Relaxed structures: CaZr2Zn6

One point defect at a time was put into CaZr2Zn6: Zn vacancy; Zr vacancy. The perfect cell has 27 atoms. Its lattice was held, and the atoms relaxed.

CaZr2Zn6 (P6/mmm), relaxed in r2SCAN (VASP):
{"group": "P6/mmm", "cell": {"a": 7.572, "c": 3.25}, "sites": [["Ca", "1a", 0, 0, 0], ["Zn", "6k", 0, 0.3395, 0.5], ["Zr", "2c", "1/3", "2/3", 0]]}

CaZr2Zn6 (P6/mmm), relaxed in PBEsol (VASP):
{"group": "P6/mmm", "cell": {"a": 7.529, "c": 3.204}, "sites": [["Ca", "1a", 0, 0, 0], ["Zn", "6k", 0, 0.3391, 0.5], ["Zr", "2c", "1/3", "2/3", 0]]}

A neutral Zn vacancy in CaZr2Zn6 (P6/mmm), 27-atom cell, relaxed in r2SCAN (VASP) (doubtful: the cell's symmetry or starting geometry may have kept it from a lower structure):
{"group": "Amm2", "cell": {"a": 9.75, "b": 13.115, "c": 7.572}, "sites": [["Ca", "2a", 0, 0, 0.9759], ["Ca", "4c", 0.3368, 0, 0.0404], ["Zn", "2b", 0.5, 0, 0.6387], ["Zn", "4c", 0.1392, 0, 0.3477], ["Zn", "4c", 0.2039, 0, 0.6648], ["Zn", "4e", 0.5, 0.1626, 0.8275], ["Zn", "4e", 0.5, 0.1802, 0.1629], ["Zn", "8f", 0.1584, 0.1706, 0.169], ["Zn", "8f", 0.1805, 0.1677, 0.8301], ["Zr", "4d", 0, 0.169, 0.5016], ["Zr", "8f", 0.3323, 0.166, 0.4901]]}

A neutral Zn vacancy in CaZr2Zn6 (P6/mmm), 27-atom cell, relaxed in PBEsol (VASP) (doubtful: the cell's symmetry or starting geometry may have kept it from a lower structure):
{"group": "Amm2", "cell": {"a": 9.611, "b": 13.04, "c": 7.529}, "sites": [["Ca", "2b", 0.5, 0, 0.024], ["Ca", "4c", 0.163, 0, 0.9605], ["Zn", "2a", 0, 0, 0.3609], ["Zn", "4c", 0.2988, 0, 0.3354], ["Zn", "4c", 0.3597, 0, 0.6541], ["Zn", "4d", 0, 0.1627, 0.1725], ["Zn", "4d", 0, 0.1795, 0.8365], ["Zn", "8f", 0.3193, 0.1678, 0.1696], ["Zn", "8f", 0.3417, 0.1704, 0.8312], ["Zr", "4e", 0.5, 0.168, 0.4968], ["Zr", "8f", 0.1674, 0.1658, 0.5098]]}

A neutral Zr vacancy in CaZr2Zn6 (P6/mmm), 27-atom cell, relaxed in r2SCAN (VASP) (doubtful: the cell's symmetry or starting geometry may have kept it from a lower structure):
{"group": "P-6m2", "cell": {"a": 7.572, "c": 9.75}, "sites": [["Ca", "1a", 0, 0, 0], ["Ca", "2g", 0, 0, 0.333], ["Zn", "6m", 0.3398, 0.0012, 0.5], ["Zn", "12o", 0.0037, 0.3413, 0.1705], ["Zr", "1e", "2/3", "1/3", 0], ["Zr", "2h", "1/3", "2/3", 0.3348], ["Zr", "2i", "2/3", "1/3", 0.3292]]}

A neutral Zr vacancy in CaZr2Zn6 (P6/mmm), 27-atom cell, relaxed in PBEsol (VASP) (doubtful: the cell's symmetry or starting geometry may have kept it from a lower structure):
{"group": "P-6m2", "cell": {"a": 7.529, "c": 9.611}, "sites": [["Ca", "1a", 0, 0, 0], ["Ca", "2g", 0, 0, 0.3325], ["Zn", "6m", 0.3393, 0.0012, 0.5], ["Zn", "12o", 0.0038, 0.3412, 0.1685], ["Zr", "1e", "2/3", "1/3", 0], ["Zr", "2h", "1/3", "2/3", 0.3353], ["Zr", "2i", "2/3", "1/3", 0.3291]]}
